Relaxed structures: Al2GeTe

Shear strain was applied to Al2GeTe between [100] and [001]. The strain is the decrease of the right angle between them, in hundredths of a radian. Indices refer to the conventional cell of the ordered crystal (I-42d). Only the atoms relaxed in the strained cells.

Al2GeTe (I-42d), relaxed in LDA (GPAW):
{"group": "I-42d", "cell": {"a": 5.922, "c": 11.853}, "sites": [["Al", "8d", 0.2088, 0.75, 0.125], ["Ge", "4a", 0, 0, 0], ["Te", "4b", 0, 0, 0.5]]}

Al2GeTe (I-42d), relaxed in optPBE-vdW (VASP):
{"group": "I-42d", "cell": {"a": 6.054, "c": 12.095}, "sites": [["Al", "8d", 0.2065, 0.75, 0.125], ["Ge", "4a", 0, 0, 0], ["Te", "4b", 0, 0, 0.5]]}

Al2GeTe (I-42d), +0.75% shear strain between [100] and [001], relaxed in r2SCAN (our DFT code):
{"group": "C2", "cell": {"a": 13.335, "b": 5.983, "c": 5.983, "beta": 116.23}, "sites": [["Al", "2a", 0, 0.3312, 0], ["Al", "2b", 0, 0.9178, 0.5], ["Al", "4c", 0.2498, 0.3746, 0.7065], ["Ge", "4c", 0.125, 0.1255, 0.3746], ["Te", "4c", 0.125, 0.6255, 0.8754]]}

Al2GeTe (I-42d), +0.75% shear strain between [100] and [001], relaxed in PBEsol (our DFT code):
{"group": "C2", "cell": {"a": 13.309, "b": 5.966, "c": 5.966, "beta": 116.2}, "sites": [["Al", "2a", 0, 0.3326, 0], ["Al", "2b", 0, 0.9164, 0.5], ["Al", "4c", 0.2498, 0.3745, 0.7078], ["Ge", "4c", 0.125, 0.1255, 0.3745], ["Te", "4c", 0.125, 0.6256, 0.8754]]}

Al2GeTe (I-42d), +0.75% shear strain between [100] and [001], relaxed in LDA (GPAW):
{"group": "C2", "cell": {"a": 13.21, "b": 5.922, "c": 5.922, "beta": 116.21}, "sites": [["Al", "2a", 0, 0.3332, 0], ["Al", "2b", 0, 0.9156, 0.5], ["Al", "4c", 0.2498, 0.3745, 0.7086], ["Ge", "4c", 0.125, 0.1255, 0.3746], ["Te", "4c", 0.125, 0.6256, 0.8754]]}

Al2GeTe (I-42d), +0.75% shear strain between [100] and [001], relaxed in optPBE-vdW (VASP):
{"group": "C2", "cell": {"a": 13.485, "b": 6.054, "c": 6.054, "beta": 116.25}, "sites": [["Al", "2a", 0, 0.3312, 0], ["Al", "2b", 0, 0.9182, 0.5], ["Al", "4c", 0.2497, 0.3744, 0.7062], ["Ge", "4c", 0.125, 0.1253, 0.3744], ["Te", "4c", 0.125, 0.6255, 0.8753]]}

Al2GeTe (I-42d), +1.5% shear strain between [100] and [001], relaxed in r2SCAN (our DFT code):
{"group": "C2", "cell": {"a": 13.295, "b": 5.983, "c": 5.983, "beta": 115.88}, "sites": [["Al", "2a", 0, 0.3307, 0], ["Al", "2b", 0, 0.9173, 0.5], ["Al", "4c", 0.2495, 0.3741, 0.7062], ["Ge", "4c", 0.125, 0.1259, 0.3741], ["Te", "4c", 0.125, 0.626, 0.8757]]}

Al2GeTe (I-42d), +1.5% shear strain between [100] and [001], relaxed in PBEsol (our DFT code):
{"group": "C2", "cell": {"a": 13.269, "b": 5.966, "c": 5.966, "beta": 115.86}, "sites": [["Al", "2a", 0, 0.3321, 0], ["Al", "2b", 0, 0.916, 0.5], ["Al", "4c", 0.2495, 0.3739, 0.7076], ["Ge", "4c", 0.125, 0.1259, 0.374], ["Te", "4c", 0.125, 0.6261, 0.8758]]}

Al2GeTe (I-42d), +1.5% shear strain between [100] and [001], relaxed in LDA (GPAW):
{"group": "C2", "cell": {"a": 13.171, "b": 5.922, "c": 5.923, "beta": 115.86}, "sites": [["Al", "2a", 0, 0.3327, 0], ["Al", "2b", 0, 0.9151, 0.5], ["Al", "4c", 0.2496, 0.3739, 0.7084], ["Ge", "4c", 0.125, 0.126, 0.3741], ["Te", "4c", 0.125, 0.6261, 0.8758]]}

Al2GeTe (I-42d), +1.5% shear strain between [100] and [001], relaxed in optPBE-vdW (VASP):
{"group": "C2", "cell": {"a": 13.444, "b": 6.054, "c": 6.055, "beta": 115.9}, "sites": [["Al", "2a", 0, 0.3308, 0], ["Al", "2b", 0, 0.9178, 0.5], ["Al", "4c", 0.2494, 0.3739, 0.7059], ["Ge", "4c", 0.125, 0.1257, 0.3738], ["Te", "4c", 0.125, 0.6261, 0.8757]]}

Al2GeTe (I-42d), +2.25% shear strain between [100] and [001], relaxed in r2SCAN (our DFT code):
{"group": "C2", "cell": {"a": 13.255, "b": 5.983, "c": 5.983, "beta": 115.54}, "sites": [["Al", "2a", 0, 0.3304, 0], ["Al", "2b", 0, 0.917, 0.5], ["Al", "4c", 0.2493, 0.3735, 0.7059], ["Ge", "4c", 0.125, 0.1263, 0.3735], ["Te", "4c", 0.125, 0.6265, 0.8761]]}

Al2GeTe (I-42d), +2.25% shear strain between [100] and [001], relaxed in PBEsol (our DFT code):
{"group": "C2", "cell": {"a": 13.229, "b": 5.966, "c": 5.966, "beta": 115.51}, "sites": [["Al", "2a", 0, 0.3316, 0], ["Al", "2b", 0, 0.9155, 0.5], ["Al", "4c", 0.2493, 0.3733, 0.7074], ["Ge", "4c", 0.125, 0.1264, 0.3734], ["Te", "4c", 0.125, 0.6267, 0.8761]]}

Al2GeTe (I-42d), +2.25% shear strain between [100] and [001], relaxed in LDA (GPAW):
{"group": "C2", "cell": {"a": 13.131, "b": 5.922, "c": 5.923, "beta": 115.51}, "sites": [["Al", "2a", 0, 0.3324, 0], ["Al", "2b", 0, 0.9147, 0.5], ["Al", "4c", 0.2493, 0.3733, 0.7081], ["Ge", "4c", 0.125, 0.1264, 0.3734], ["Te", "4c", 0.125, 0.6268, 0.8761]]}

Al2GeTe (I-42d), +2.25% shear strain between [100] and [001], relaxed in optPBE-vdW (VASP):
{"group": "C2", "cell": {"a": 13.404, "b": 6.054, "c": 6.055, "beta": 115.56}, "sites": [["Al", "2a", 0, 0.3304, 0], ["Al", "2b", 0, 0.9174, 0.5], ["Al", "4c", 0.2491, 0.3734, 0.7056], ["Ge", "4c", 0.125, 0.1261, 0.3732], ["Te", "4c", 0.125, 0.6266, 0.876]]}
